Tetragonal CaMg2Cu4 from first principles

The starting structure is a calculated one from the Alexandria database (agm003214327).

How was it computed?
r2SCAN: meta-GGA DFT (our DFT code), gave the structure
HSE06: hybrid DFT (our DFT code), at the r2SCAN geometry
PBEsol: plane-wave DFT (our DFT code), relaxed for itself
SevenNet-0: machine-learned potential, relaxed for itself

Computing times, on virtual CPUs of a shared AMD EPYC server
Method | k-points | One run
r2SCAN (our DFT code) | 6×6×6 | 91 s on 1 CPU
r2SCAN (VASP) | 6×6×6 | not given
PBEsol (our DFT code) | 6×6×6 | 57 s on 1 CPU
r2SCAN (our DFT code, second run) | 6×6×6 | 80 s on 1 CPU
HSE06 (our DFT code) | 6×6×6 | 84 s on 12 CPUs
HISS (our DFT code) | 6×6×6 | 64 s on 12 CPUs
SevenNet-0 | n/a | under 1 s on 1 CPU
One run is the wall time to compute the 14-atom cell from scratch, at fixed geometry with those k-points, plus any analysis of its bands, orbitals and charges, which differs between methods.

HSE06 tends to make a metal's bands too wide and its moments too large, so a GGA is often nearer to measurement. The density of states is a broadened average over interpolated bands, and can be 20% or more from the value at the Fermi level itself.

Where are the atoms?
The crystal is tetragonal (I4/mcm). Its primitive cell in POSCAR format:
CaMg2Cu4
1.0
-3.8613 3.8613 4.0373
3.8613 -3.8613 4.0373
3.8613 3.8613 -4.0373
Mg Ca Cu
4 2 8
Direct
0.1576 0.6576 0.8152
0.8424 0.3424 0.1848
0.6576 0.8424 0.5
0.3424 0.1576 0.5
0.75 0.75 0
0.25 0.25 0
0.4713 0.9713 0.777
0.5287 0.0287 0.223
0.9713 0.1942 0.5
0.0287 0.8058 0.5
0.1942 0.6942 0.223
0.8058 0.3058 0.777
0.6942 0.4713 0.5
0.3058 0.5287 0.5

What is known of its stability?
At 0 K, SevenNet-0 finds no imaginary vibration at the zone centre.

What does the calculation predict?
Formation energy (eV/atom): r2SCAN gives −0.077, PBEsol gives −0.075, SevenNet-0 gives −0.114
Volume per atom (Å³): r2SCAN gives 17.20, PBEsol gives 16.93, SevenNet-0 gives 17.64
Bulk modulus (GPa): SevenNet-0 gives 63
Density of states within 0.4 eV of E_F (states/eV per atom): r2SCAN gives 0.40, HSE06 gives 0.34, PBEsol gives 0.42
Highest phonon at Γ (cm⁻¹): PBEsol gives 300, SevenNet-0 gives 275

It has no band gap in r2SCAN. It has none in HSE06 or HISS either.